Relaxed structures: TiSi

The crystal structure of TiSi was changed from Cmmm to rocksalt, Amm2 or wurtzite. The composition was held, and the atoms and the lattice relaxed within each structure's symmetry.

TiSi (P63/mmc), relaxed in PBEsol (VASP):
{"group": "P6_3/mmc", "cell": {"a": 4.344, "c": 4.904}, "sites": [["Si", "2c", "1/3", "2/3", 0.25], ["Ti", "2d", "1/3", "2/3", 0.75]]}
